Relaxed structures: ZrNb2Si2C5

In ZrNb2Si2C5, one Si atom in 8 (site 2 of 2) was replaced by B, Al or P. All runs used one cell of 40 atoms, in which the atoms and the lattice relaxed.

ZrNb2Si2C5 (P3m1), relaxed in HSE06:
{"group": "P3m1", "cell": {"a": 3.281, "c": 13.85}, "sites": [["C", "1a", 0, 0, 0.0476], ["C", "1a", 0, 0, 0.4538], ["C", "1b", "1/3", "2/3", 0.6603], ["C", "1c", "2/3", "1/3", 0.2257], ["C", "1c", "2/3", "1/3", 0.8698], ["Nb", "1a", 0, 0, 0.6018], ["Nb", "1b", "1/3", "2/3", 0.8071], ["Si", "1a", 0, 0, 0.1865], ["Si", "1c", "2/3", "1/3", 0.0077], ["Zr", "1c", "2/3", "1/3", 0.3895]]}

B substituting for Si (site 2 of 2) in ZrNb2Si2C5 (P3m1), 1 in 8, relaxed in r2SCAN:
{"group": "P3m1", "cell": {"a": 6.56, "c": 13.836}, "sites": [["B", "1a", 0, 0, 0.0052], ["C", "1a", 0, 0, 0.2275], ["C", "1a", 0, 0, 0.8804], ["C", "1b", "1/3", "2/3", 0.0466], ["C", "1b", "1/3", "2/3", 0.4529], ["C", "1c", "2/3", "1/3", 0.6604], ["C", "3d", 0.0005, 0.5002, 0.8701], ["C", "3d", 0.1675, 0.3351, 0.6629], ["C", "3d", 0.3177, 0.1589, 0.0447], ["C", "3d", 0.3354, 0.1677, 0.4538], ["C", "3d", 0.5002, 0.0003, 0.2236], ["Nb", "1b", "1/3", "2/3", 0.6016], ["Nb", "1c", "2/3", "1/3", 0.808], ["Nb", "3d", 0.1634, 0.3268, 0.8115], ["Nb", "3d", 0.3313, 0.1656, 0.6025], ["Si", "1b", "1/3", "2/3", 0.185], ["Si", "3d", 0.3287, 0.1643, 0.1831], ["Si", "3d", 0.5003, 0.0005, 0.0091], ["Zr", "1a", 0, 0, 0.3893], ["Zr", "3d", 0.5002, 0.0003, 0.3863]]}

B substituting for Si (site 2 of 2) in ZrNb2Si2C5 (P3m1), 1 in 8, relaxed in PBEsol:
{"group": "P3m1", "cell": {"a": 6.514, "c": 13.799}, "sites": [["B", "1a", 0, 0, 0.0066], ["C", "1a", 0, 0, 0.2283], ["C", "1a", 0, 0, 0.8821], ["C", "1b", "1/3", "2/3", 0.0465], ["C", "1b", "1/3", "2/3", 0.4524], ["C", "1c", "2/3", "1/3", 0.6599], ["C", "3d", 0.0008, 0.5004, 0.8702], ["C", "3d", 0.1681, 0.3363, 0.6628], ["C", "3d", 0.3144, 0.1572, 0.0446], ["C", "3d", 0.3364, 0.1682, 0.4544], ["C", "3d", 0.5004, 0.0008, 0.2231], ["Nb", "1b", "1/3", "2/3", 0.6005], ["Nb", "1c", "2/3", "1/3", 0.8073], ["Nb", "3d", 0.1627, 0.3254, 0.8112], ["Nb", "3d", 0.3307, 0.1654, 0.6023], ["Si", "1b", "1/3", "2/3", 0.1853], ["Si", "3d", 0.3286, 0.1643, 0.1836], ["Si", "3d", 0.5003, 0.0005, 0.0097], ["Zr", "1a", 0, 0, 0.3897], ["Zr", "3d", 0.5003, 0.0006, 0.3853]]}

B substituting for Si (site 2 of 2) in ZrNb2Si2C5 (P3m1), 1 in 8, relaxed in HSE06:
{"group": "P3m1", "cell": {"a": 6.541, "c": 13.761}, "sites": [["B", "1a", 0, 0, 0.0057], ["C", "1a", 0, 0, 0.2282], ["C", "1a", 0, 0, 0.879], ["C", "1b", "1/3", "2/3", 0.0464], ["C", "1b", "1/3", "2/3", 0.4529], ["C", "1c", "2/3", "1/3", 0.6606], ["C", "3d", 0.0004, 0.5002, 0.8693], ["C", "3d", 0.1675, 0.335, 0.6626], ["C", "3d", 0.3165, 0.1583, 0.0445], ["C", "3d", 0.3354, 0.1677, 0.454], ["C", "3d", 0.5002, 0.0005, 0.224], ["Nb", "1b", "1/3", "2/3", 0.6017], ["Nb", "1c", "2/3", "1/3", 0.8078], ["Nb", "3d", 0.1636, 0.3272, 0.8109], ["Nb", "3d", 0.3317, 0.1659, 0.6027], ["Si", "1b", "1/3", "2/3", 0.1851], ["Si", "3d", 0.3285, 0.1642, 0.1832], ["Si", "3d", 0.5003, 0.0005, 0.0095], ["Zr", "1a", 0, 0, 0.39], ["Zr", "3d", 0.5002, 0.0005, 0.3869]]}

Al substituting for Si (site 2 of 2) in ZrNb2Si2C5 (P3m1), 1 in 8, relaxed in r2SCAN:
{"group": "P3m1", "cell": {"a": 6.62, "c": 13.865}, "sites": [["Al", "1a", 0, 0, 0.0123], ["C", "1a", 0, 0, 0.2239], ["C", "1a", 0, 0, 0.8606], ["C", "1b", "1/3", "2/3", 0.048], ["C", "1b", "1/3", "2/3", 0.4535], ["C", "1c", "2/3", "1/3", 0.6604], ["C", "3d", 0.0014, 0.5007, 0.2272], ["C", "3d", 0.1665, 0.3329, 0.6594], ["C", "3d", 0.3316, 0.1658, 0.4532], ["C", "3d", 0.3468, 0.1734, 0.0486], ["C", "3d", 0.5008, 0.0016, 0.8702], ["Nb", "1b", "1/3", "2/3", 0.6022], ["Nb", "1c", "2/3", "1/3", 0.809], ["Nb", "3d", 0.1675, 0.335, 0.8079], ["Nb", "3d", 0.3341, 0.167, 0.6016], ["Si", "1b", "1/3", "2/3", 0.1867], ["Si", "3d", 0.3355, 0.1677, 0.1853], ["Si", "3d", 0.5033, 0.0067, 0.0099], ["Zr", "1a", 0, 0, 0.3867], ["Zr", "3d", 0, 0.5, 0.389]]}

Al substituting for Si (site 2 of 2) in ZrNb2Si2C5 (P3m1), 1 in 8, relaxed in PBEsol:
{"group": "P3m1", "cell": {"a": 6.581, "c": 13.817}, "sites": [["Al", "1a", 0, 0, 0.0121], ["C", "1a", 0, 0, 0.2241], ["C", "1a", 0, 0, 0.86], ["C", "1b", "1/3", "2/3", 0.0479], ["C", "1b", "1/3", "2/3", 0.454], ["C", "1c", "2/3", "1/3", 0.6605], ["C", "3d", 0.0014, 0.5007, 0.2272], ["C", "3d", 0.1661, 0.3322, 0.6589], ["C", "3d", 0.3314, 0.1657, 0.4535], ["C", "3d", 0.3468, 0.1734, 0.0488], ["C", "3d", 0.5007, 0.0015, 0.8703], ["Nb", "1b", "1/3", "2/3", 0.602], ["Nb", "1c", "2/3", "1/3", 0.8088], ["Nb", "3d", 0.1679, 0.3358, 0.8072], ["Nb", "3d", 0.3347, 0.1673, 0.6013], ["Si", "1b", "1/3", "2/3", 0.1874], ["Si", "3d", 0.3352, 0.1676, 0.186], ["Si", "3d", 0.5029, 0.0059, 0.0104], ["Zr", "1a", 0, 0, 0.3862], ["Zr", "3d", 0.5, 0, 0.3887]]}

Al substituting for Si (site 2 of 2) in ZrNb2Si2C5 (P3m1), 1 in 8, relaxed in HSE06:
{"group": "P3m1", "cell": {"a": 6.601, "c": 13.794}, "sites": [["Al", "1a", 0, 0, 0.0125], ["C", "1a", 0, 0, 0.2245], ["C", "1a", 0, 0, 0.8595], ["C", "1b", "1/3", "2/3", 0.0477], ["C", "1b", "1/3", "2/3", 0.4537], ["C", "1c", "2/3", "1/3", 0.66], ["C", "3d", 0.0014, 0.5007, 0.2277], ["C", "3d", 0.1665, 0.3331, 0.6591], ["C", "3d", 0.3317, 0.1659, 0.4534], ["C", "3d", 0.347, 0.1735, 0.0485], ["C", "3d", 0.5008, 0.0016, 0.8692], ["Nb", "1b", "1/3", "2/3", 0.6023], ["Nb", "1c", "2/3", "1/3", 0.8084], ["Nb", "3d", 0.1674, 0.3348, 0.8073], ["Nb", "3d", 0.3341, 0.167, 0.6018], ["Si", "1b", "1/3", "2/3", 0.1869], ["Si", "3d", 0.3355, 0.1678, 0.1855], ["Si", "3d", 0.5032, 0.0064, 0.0102], ["Zr", "1a", 0, 0, 0.3874], ["Zr", "3d", 0, 0.5, 0.3896]]}

P substituting for Si (site 2 of 2) in ZrNb2Si2C5 (P3m1), 1 in 8, relaxed in r2SCAN:
{"group": "P3m1", "cell": {"a": 6.553, "c": 13.989}, "sites": [["C", "1a", 0, 0, 0.226], ["C", "1a", 0, 0, 0.8792], ["C", "1b", "1/3", "2/3", 0.0478], ["C", "1b", "1/3", "2/3", 0.4525], ["C", "1c", "2/3", "1/3", 0.6614], ["C", "3d", 0.0024, 0.5012, 0.8709], ["C", "3d", 0.1677, 0.3353, 0.6616], ["C", "3d", 0.325, 0.1625, 0.048], ["C", "3d", 0.3342, 0.1671, 0.4539], ["C", "3d", 0.5004, 0.0008, 0.2236], ["Nb", "1b", "1/3", "2/3", 0.6001], ["Nb", "1c", "2/3", "1/3", 0.8066], ["Nb", "3d", 0.1651, 0.3302, 0.8076], ["Nb", "3d", 0.332, 0.166, 0.6015], ["P", "1a", 0, 0, 0.0055], ["Si", "1b", "1/3", "2/3", 0.186], ["Si", "3d", 0.0065, 0.5032, 0.005], ["Si", "3d", 0.3319, 0.1659, 0.1874], ["Zr", "1a", 0, 0, 0.3901], ["Zr", "3d", 0.5002, 0.0003, 0.3885]]}

P substituting for Si (site 2 of 2) in ZrNb2Si2C5 (P3m1), 1 in 8, relaxed in PBEsol:
{"group": "P3m1", "cell": {"a": 6.509, "c": 13.948}, "sites": [["C", "1a", 0, 0, 0.2263], ["C", "1a", 0, 0, 0.8793], ["C", "1b", "1/3", "2/3", 0.048], ["C", "1b", "1/3", "2/3", 0.4527], ["C", "1c", "2/3", "1/3", 0.6609], ["C", "3d", 0.0019, 0.501, 0.8709], ["C", "3d", 0.1678, 0.3356, 0.6617], ["C", "3d", 0.3241, 0.162, 0.0481], ["C", "3d", 0.3345, 0.1673, 0.4543], ["C", "3d", 0.5004, 0.0009, 0.2236], ["Nb", "1b", "1/3", "2/3", 0.5993], ["Nb", "1c", "2/3", "1/3", 0.8061], ["Nb", "3d", 0.1651, 0.3301, 0.8074], ["Nb", "3d", 0.3319, 0.1659, 0.601], ["P", "1a", 0, 0, 0.0062], ["Si", "1b", "1/3", "2/3", 0.1866], ["Si", "3d", 0.006, 0.503, 0.0057], ["Si", "3d", 0.3319, 0.1659, 0.188], ["Zr", "1a", 0, 0, 0.3898], ["Zr", "3d", 0.5002, 0.0005, 0.3877]]}

P substituting for Si (site 2 of 2) in ZrNb2Si2C5 (P3m1), 1 in 8, relaxed in HSE06:
{"group": "P3m1", "cell": {"a": 6.534, "c": 13.91}, "sites": [["C", "1a", 0, 0, 0.2262], ["C", "1a", 0, 0, 0.8792], ["C", "1b", "1/3", "2/3", 0.0477], ["C", "1b", "1/3", "2/3", 0.4529], ["C", "1c", "2/3", "1/3", 0.6613], ["C", "3d", 0.0036, 0.5018, 0.8699], ["C", "3d", 0.168, 0.3359, 0.6613], ["C", "3d", 0.3243, 0.1622, 0.0477], ["C", "3d", 0.3339, 0.167, 0.4541], ["C", "3d", 0.5005, 0.0009, 0.2241], ["Nb", "1b", "1/3", "2/3", 0.6001], ["Nb", "1c", "2/3", "1/3", 0.8056], ["Nb", "3d", 0.1645, 0.329, 0.8073], ["Nb", "3d", 0.3311, 0.1655, 0.6017], ["P", "1a", 0, 0, 0.0061], ["Si", "1b", "1/3", "2/3", 0.1863], ["Si", "3d", 0.0068, 0.5034, 0.005], ["Si", "3d", 0.3319, 0.1659, 0.1875], ["Zr", "1a", 0, 0, 0.3905], ["Zr", "3d", 0.5, 0, 0.3894]]}
